Relaxed structures: TaNbS5

Hydrostatic pressure was applied to TaNbS5. The atoms and the lattice relaxed at each pressure.

TaNbS5 (Amm2), unstable to distortion according to a learned potential, relaxed in PBE (GPAW):
{"group": "Amm2", "cell": {"a": 4.764, "b": 4.911, "c": 14.797}, "sites": [["Nb", "2a", 0, 0, 0.8414], ["S", "2a", 0, 0, 0], ["S", "2a", 0, 0, 0.3303], ["S", "2a", 0, 0, 0.668], ["S", "2b", 0.5, 0, 0.1616], ["S", "2b", 0.5, 0, 0.8387], ["Ta", "2a", 0, 0, 0.1599]]}

TaNbS5 (Amm2), unstable to distortion according to a learned potential, relaxed in optB88-vdW (SIESTA):
{"group": "Amm2", "cell": {"a": 4.777, "b": 4.919, "c": 14.822}, "sites": [["Nb", "2a", 0, 0, 0.8407], ["S", "2a", 0, 0, 0.0008], ["S", "2a", 0, 0, 0.3309], ["S", "2a", 0, 0, 0.6673], ["S", "2b", 0.5, 0, 0.1628], ["S", "2b", 0.5, 0, 0.8384], ["Ta", "2a", 0, 0, 0.1592]]}

TaNbS5 (started in Amm2), at 1.5 GPa, relaxed in PBE (GPAW):
{"group": "Pm", "cell": {"a": 4.885, "b": 4.745, "c": 7.709, "beta": 108.42}, "sites": [["Nb", "1a", 0.6591, 0, 0.8195], ["S", "1a", 0.1669, 0, 0.8348], ["S", "1a", 0.4999, 0, 0.5], ["S", "1a", 0.8346, 0, 0.1681], ["S", "1b", 0.3379, 0.5, 0.1748], ["S", "1b", 0.6618, 0.5, 0.8246], ["Ta", "1a", 0.3399, 0, 0.1783]]}

TaNbS5 (started in Amm2), at 1.5 GPa, relaxed in optB88-vdW (SIESTA):
{"group": "Pm", "cell": {"a": 4.894, "b": 4.757, "c": 7.725, "beta": 108.37}, "sites": [["Nb", "1a", 0.6596, 0, 0.8203], ["S", "1a", 0.1665, 0, 0.8339], ["S", "1a", 0.4989, 0, 0.4986], ["S", "1a", 0.8352, 0, 0.1696], ["S", "1b", 0.3365, 0.5, 0.1728], ["S", "1b", 0.6623, 0.5, 0.8254], ["Ta", "1a", 0.341, 0, 0.1795]]}

TaNbS5 (started in Amm2), at 3 GPa, relaxed in PBE (GPAW):
{"group": "Pm", "cell": {"a": 4.861, "b": 4.727, "c": 7.635, "beta": 108.49}, "sites": [["Nb", "1a", 0.6602, 0, 0.8213], ["S", "1a", 0.1651, 0, 0.8308], ["S", "1a", 0.4999, 0, 0.5], ["S", "1a", 0.8362, 0, 0.1718], ["S", "1b", 0.3367, 0.5, 0.1731], ["S", "1b", 0.6631, 0.5, 0.8264], ["Ta", "1a", 0.3389, 0, 0.1766]]}

TaNbS5 (started in Amm2), at 6 GPa, relaxed in PBE (GPAW):
{"group": "Pm", "cell": {"a": 4.818, "b": 4.693, "c": 7.503, "beta": 108.62}, "sites": [["Nb", "1a", 0.6622, 0, 0.8245], ["S", "1a", 0.1618, 0, 0.8236], ["S", "1a", 0.4999, 0, 0.5001], ["S", "1a", 0.8393, 0, 0.1786], ["S", "1b", 0.3351, 0.5, 0.1703], ["S", "1b", 0.6647, 0.5, 0.8293], ["Ta", "1a", 0.337, 0, 0.1735]]}

TaNbS5 (started in Amm2), at 6 GPa, relaxed in optB88-vdW (SIESTA):
{"group": "Pm", "cell": {"a": 4.83, "b": 4.706, "c": 7.518, "beta": 108.57}, "sites": [["Nb", "1a", 0.6625, 0, 0.825], ["S", "1a", 0.1616, 0, 0.8232], ["S", "1a", 0.4993, 0, 0.499], ["S", "1a", 0.8399, 0, 0.1799], ["S", "1b", 0.3344, 0.5, 0.1692], ["S", "1b", 0.665, 0.5, 0.8293], ["Ta", "1a", 0.3373, 0, 0.1744]]}
